Computed properties of Ag2HgSiS2Te2 (Fmm2)

Ag2HgSiS2Te2 was modelled from Ag2HgSnS2Te2 (Fmm2) by replacing Sn by Si.

Method
The geometry is from r2SCAN (500 eV cutoff) under symmetry constraints. Values from the hybrid HSE06 and PBEsol follow a separate relaxation.

Computing times, on virtual CPUs of a shared AMD EPYC server
Method | k-points | One run
r2SCAN | 7×7×7 | 2.9 min on 1 CPU
PBEsol | 7×7×7 | 1.9 min on 1 CPU
r2SCAN+SOC | 7×7×7 | 2.3 min on 2 CPUs
HSE06 | 7×7×7 | 80 s on 12 CPUs
HSE12+SOC | 7×7×7 | 6.1 min on 16 CPUs
One run is the wall time to compute the 8-atom cell from scratch, at fixed geometry with those k-points, plus any analysis of its bands, orbitals and charges, which differs between methods.

A machine-learned potential finds that this structure, once disturbed, distorts and gains at least 7 meV per atom. Spin-orbit coupling is left out of the properties listed below, though the crystal holds Hg and Te. The formation energy's elemental references include the S8 molecule.

Structure
The crystal is orthorhombic (Fmm2). Its primitive cell in POSCAR format:
Ag2HgSiS2Te2
1.0
0 4.3527 5.8374
4.2919 0 5.8374
4.2919 4.3527 0
S Ag Si Te Hg
2 2 1 2 1
Direct
0.6056 0.1829 0.3944
0.1829 0.6056 0.8171
0.5016 0.5016 0.9984
0.0016 0.0016 0.4984
0.3008 0.3008 0.6992
0.3695 0.9381 0.0619
0.9381 0.3695 0.6305
0.7523 0.7523 0.2477

Properties
Property | r2SCAN | HSE06 | PBEsol
Band gap (eV) | 0.30 | 0.85 | 0.00
Formation energy (eV/atom) | −0.262 | −0.295 | −0.182
Volume per atom (Å³) | 27.26 | 27.51 | 26.10
Harmonic-mean hole mass (m_e) | 0.51 | 0.50 | n/a
Highest TO phonon at Γ (cm⁻¹) | 512 | n/a | 477

In r2SCAN the valence edge is mainly Te p; the conduction edge is mainly Hg s and Te p.

Stability
At 0 K, r2SCAN finds a vibration that is very soft or unstable.